Relaxed structures: Co3NiSi8

One point defect at a time was put into Co3NiSi8: Si-on-Co antisite (site 2 of 2); Si interstitial. The perfect cell has 24 atoms. Its lattice was held, and the atoms relaxed.

Co3NiSi8 (Cmmm), relaxed in PBEsol (VASP):
{"group": "Cmmm", "cell": {"a": 7.539, "b": 10.645, "c": 3.758}, "sites": [["Co", "2c", 0, 0.5, 0.5], ["Co", "4e", 0.25, 0.25, 0], ["Ni", "2d", 0, 0, 0.5], ["Si", "4i", 0, 0.1279, 0], ["Si", "4i", 0, 0.3754, 0], ["Si", "8q", 0.2466, 0.3741, 0.5]]}

A neutral Si-on-Co antisite (site 2 of 2) in Co3NiSi8 (Cmmm), 24-atom cell, relaxed in PBEsol (VASP):
{"group": "Immm", "cell": {"a": 7.515, "b": 7.539, "c": 10.645}, "sites": [["Co", "2c", 0, 0, 0.5], ["Co", "8k", 0.25, 0.25, 0.25], ["Ni", "2a", 0, 0, 0], ["Ni", "2b", 0, 0.5, 0.5], ["Si", "2d", 0, 0.5, 0], ["Si", "8l", 0, 0.2392, 0.1326], ["Si", "8l", 0, 0.2502, 0.3763], ["Si", "8m", 0.2362, 0, 0.3688], ["Si", "8m", 0.2463, 0.5, 0.3739]]}

A neutral Si interstitial in Co3NiSi8 (Cmmm), 24-atom cell, relaxed in PBEsol (VASP):
25
Lattice="0 0 7.5152 3.7693 -5.3226 3.7576 3.7693 5.3226 3.7576" pbc="T T T"
Ni 0.046 0.027 1.833
Co 1.98 -2.672 3.743
Co 1.898 2.661 3.67
Co 4.287 -2.67 5.124
Ni 0.086 -0.001 5.541
Si 1.968 1.25 5.45
Si 1.952 -1.368 5.642
Co 3.825 -0.042 5.585
Si 2.051 2.663 7.349
Si 3.756 -3.924 7.472
Si 3.76 -1.345 7.484
Si 3.949 1.244 7.457
Si 3.966 4.039 7.461
Si 5.679 -1.26 9.21
Si 1.951 -1.354 9.339
Co 3.843 0.003 9.323
Si 5.661 1.369 9.408
Si 2.044 1.179 9.483
Si 3.682 -4.144 11.118
Si 3.685 -1.162 11.138
Si 3.832 1.348 11.236
Si 3.819 3.949 11.236
Co 5.645 2.673 11.279
Si 5.664 1.361 13.09
Si 5.782 -1.163 13.24
